Relaxed structures: Si5C3Ge2

Hydrostatic pressure was applied to Si5C3Ge2. The atoms and the lattice relaxed at each pressure.

Si5C3Ge2 (R3m), unstable to distortion according to a learned potential, relaxed in PBEsol (VASP):
{"group": "R3m", "cell": {"a": 3.501, "c": 43.264}, "sites": [["C", "3a", 0, 0, 0.2582], ["C", "3a", 0, 0, 0.6011], ["C", "3a", 0, 0, 0.9898], ["Ge", "3a", 0, 0, 0.0359], ["Ge", "3a", 0, 0, 0.4479], ["Si", "3a", 0, 0, 0.2151], ["Si", "3a", 0, 0, 0.3937], ["Si", "3a", 0, 0, 0.644], ["Si", "3a", 0, 0, 0.8054], ["Si", "3a", 0, 0, 0.8589]]}

Si5C3Ge2 (R3m), unstable to distortion according to a learned potential, relaxed in AM05 (SIESTA):
{"group": "R3m", "cell": {"a": 3.506, "c": 43.541}, "sites": [["C", "3a", 0, 0, 0.0103], ["C", "3a", 0, 0, 0.399], ["C", "3a", 0, 0, 0.7418], ["Ge", "3a", 0, 0, 0.5521], ["Ge", "3a", 0, 0, 0.9642], ["Si", "3a", 0, 0, 0.1412], ["Si", "3a", 0, 0, 0.1944], ["Si", "3a", 0, 0, 0.356], ["Si", "3a", 0, 0, 0.6062], ["Si", "3a", 0, 0, 0.785]]}

Si5C3Ge2 (R3m), at 1.5 GPa, relaxed in PBEsol (VASP):
{"group": "R3m", "cell": {"a": 3.474, "c": 43.252}, "sites": [["C", "3a", 0, 0, 0.2584], ["C", "3a", 0, 0, 0.6012], ["C", "3a", 0, 0, 0.9897], ["Ge", "3a", 0, 0, 0.0356], ["Ge", "3a", 0, 0, 0.4478], ["Si", "3a", 0, 0, 0.2153], ["Si", "3a", 0, 0, 0.3938], ["Si", "3a", 0, 0, 0.644], ["Si", "3a", 0, 0, 0.8055], ["Si", "3a", 0, 0, 0.8588]]}

Si5C3Ge2 (R3m), at 1.5 GPa, relaxed in AM05 (SIESTA):
{"group": "R3m", "cell": {"a": 3.474, "c": 43.565}, "sites": [["C", "3a", 0, 0, 0.0104], ["C", "3a", 0, 0, 0.3989], ["C", "3a", 0, 0, 0.7416], ["Ge", "3a", 0, 0, 0.5523], ["Ge", "3a", 0, 0, 0.9645], ["Si", "3a", 0, 0, 0.1413], ["Si", "3a", 0, 0, 0.1942], ["Si", "3a", 0, 0, 0.356], ["Si", "3a", 0, 0, 0.6061], ["Si", "3a", 0, 0, 0.7847]]}
